Crystal record: In4N2AsSb (P-4m2)

This crystal was derived from Ga4N2AsSb (P-4m2; itself made from GaSb by substitution) by replacing Ga by In.

Structure relaxed by r2SCAN in the program VASP. Also run on that structure: the hybrid HSE06 (VASP). Relaxed separately: PBEsol (VASP) and MS-B86bl (VASP).

Computing times, on virtual CPUs of a shared Intel Xeon server
Method | k-points | One run
r2SCAN (VASP) | 10×10×4 | not given
PBEsol (VASP) | 10×10×4 | not given
SCAN (GPAW) | 10×10×4 | 9 min on 8 CPUs
MS-B86bl (VASP) | 10×10×4 | not given
HSE06 (VASP) | 8×8×4 | not given
One run is the wall time to compute the 8-atom cell from scratch, at fixed geometry with those k-points, plus any analysis of its bands, orbitals and charges, which differs between methods. HSE06 (VASP) takes its exact exchange from every second k-point along each axis.

Optical values are for the mean permittivity over polarisations, from direct transitions, broadened by 0.1 eV or more, and lack excitons, local fields and phonons. They have a k-mesh of their own (18×18×8), which can leave them a few per cent off. Free electrons have Gaussian fillings of 0.2 eV here, and an assumed damping of 0.1 eV. In tests on known metals, the reflectance of orange or red light was typically 5 points off, but up to 30 in coloured ones such as copper and gold. In tests on known crystals, the index and extinction at 193 nm were typically 0.1 off, and at times 0.6. HSE06 tends to make a metal's bands too wide and its moments too large, so a GGA is often nearer to measurement. MS-B86bl is a meta-GGA “made simple”, meant for molecules on metals. The density of states is a broadened average over interpolated bands, and can be 20% or more from the value at the Fermi level itself.

Property | r2SCAN | HSE06 | PBEsol | MS-B86bl
Formation energy (eV/atom) | 0.063 | n/a | 0.168 | 0.280
Volume per atom (Å³) | 22.66 | n/a | 22.39 | 22.99
Reflectance at 589 nm (%) | 26.0 | n/a | 27.4 | n/a
Refractive index at 589 nm | 2.82 | n/a | 2.87 | n/a
Extinction coefficient at 193 nm | 2.13 | n/a | 2.32 | n/a
Density of states at E_F (states/eV per atom) | 0.24 | 0.16 | 0.26 | 0.25

It has no band gap in r2SCAN. It has none in HSE06 either. The machine-learned potential SevenNet-l3i5 has no result, as it relaxes the parent to another structure.

In r2SCAN it is unstable against its elements.

The crystal is tetragonal, P-4m2 (No. 115), with a = 3.943 Å, c = 11.664 Å. Its sites are N 2e (0, 0, 0.2380); In 2g (0, 1/2, 0.1421), 2g (1/2, 0, 0.3294); As 1b (1/2, 1/2, 0); Sb 1c (1/2, 1/2, 1/2).